Crystal record: MgCdZn2S4 (Amm2)

MgCdZn2S4 was modelled from MgCdZn2O4 (Amm2; itself made from ZnO by substitution) by replacing O by S.

Method
The geometry is from PBEsol (VASP, 520 eV cutoff) under symmetry constraints. Single-point runs followed with the hybrid HSE06@PBE (GPAW). Values from the machine-learned potential SevenNet-l3i5 follow a separate relaxation.

Computing times, on virtual CPUs of a shared server
Method | k-points | One run
PBEsol (VASP) | 6×4×4 | not given
HSE06@PBE (GPAW) | 3×2×2 | 3.8 min on 2 CPUs
SevenNet-l3i5 | n/a | under 1 s on 1 CPU
One run is the wall time to compute the 8-atom cell from scratch, at fixed geometry with those k-points, plus any analysis of its bands, orbitals and charges, which differs between methods.

The formation energy's elemental references include the S8 molecule.

Properties
Property | Method and value
Band gap (eV) | PBEsol gives 1.88, HSE06@PBE gives 3.03
Formation energy (eV/atom) | PBEsol gives −0.862, SevenNet-l3i5 gives −0.873
Volume per atom (Å³) | PBEsol gives 22.50, SevenNet-l3i5 gives 23.49
Bulk modulus (GPa) | SevenNet-l3i5 gives 54
Harmonic-mean electron mass (m_e) | PBEsol gives 0.191
Harmonic-mean hole mass (m_e) | PBEsol gives 0.49

In PBEsol the gap is direct; the valence edge is mainly S p; the conduction edge is mainly S s and Zn s.

Stability
At 0 K, SevenNet-l3i5 finds no imaginary vibration in a supercell of 64 atoms.

Structure
The crystal is orthorhombic (Amm2). Its primitive cell in POSCAR format:
MgCdZn2S4
1.0
0 0 -3.936
4.8879 4.6788 0
4.8879 -4.6788 0
S Mg Zn Cd
4 1 2 1
Direct
0.5 0.8203 0.8203
0.5 0.1719 0.1719
0 0.7022 0.3097
0 0.3097 0.7022
0 0.6768 0.6768
0.5 0.1691 0.8253
0.5 0.8253 0.1691
0 0.3247 0.3247

Mg has 4 S at 2.42 to 2.48 Å; Zn has 4 S at 2.32 to 2.36 Å; Cd has 4 S at 2.47 to 2.55 Å.